Relaxed structures: LiTaF3

In LiTaF3, every Ta atom was replaced by V or Nb. Each began in the structure of LiTaF3, and the atoms and the lattice relaxed within its symmetry.

LiVF3 (P63/mmc), spin-polarized, not the ground state, relaxed in PBEsol:
{"group": "P6_3/mmc", "cell": {"a": 5.674, "c": 5.795}, "sites": [["F", "6h", 0.1505, 0.301, 0.25], ["Li", "2c", "1/3", "2/3", 0.25], ["V", "2a", 0, 0, 0]]}

LiVF3 (P63/mmc), held on the lattice of LiTaF3, spin-polarized, relaxed in PBEsol:
{"group": "P6_3/mmc", "cell": {"a": 5.47, "c": 6.603}, "sites": [["F", "6h", 0.1465, 0.2929, 0.25], ["Li", "2c", "1/3", "2/3", 0.25], ["V", "2a", 0, 0, 0]]}
